Relaxed structures: In3GaAl2N6

In In3GaAl2N6, every In atom was replaced by Sc or Y. Each began in the structure of In3GaAl2N6, and the atoms and the lattice relaxed within its symmetry.

Y3GaAl2N6 (P3m1), held on the lattice of In3GaAl2N6, relaxed in PBEsol (VASP):
{"group": "P3m1", "cell": {"a": 3.325, "c": 32.754}, "sites": [["Al", "1a", 0, 0, 0.4247], ["Al", "1b", "1/3", "2/3", 0.1636], ["Al", "1b", "1/3", "2/3", 0.4942], ["Al", "1b", "1/3", "2/3", 0.6597], ["Ga", "1a", 0, 0, 0.9231], ["Ga", "1b", "1/3", "2/3", 0.997], ["N", "1a", 0, 0, 0.0132], ["N", "1a", 0, 0, 0.1784], ["N", "1a", 0, 0, 0.3689], ["N", "1a", 0, 0, 0.5092], ["N", "1a", 0, 0, 0.6745], ["N", "1a", 0, 0, 0.8653], ["N", "1b", "1/3", "2/3", 0.1079], ["N", "1b", "1/3", "2/3", 0.2751], ["N", "1b", "1/3", "2/3", 0.4379], ["N", "1b", "1/3", "2/3", 0.604], ["N", "1b", "1/3", "2/3", 0.7712], ["N", "1b", "1/3", "2/3", 0.9383], ["Y", "1a", 0, 0, 0.0821], ["Y", "1a", 0, 0, 0.2475], ["Y", "1a", 0, 0, 0.5783], ["Y", "1a", 0, 0, 0.7436], ["Y", "1b", "1/3", "2/3", 0.3431], ["Y", "1b", "1/3", "2/3", 0.8392]]}
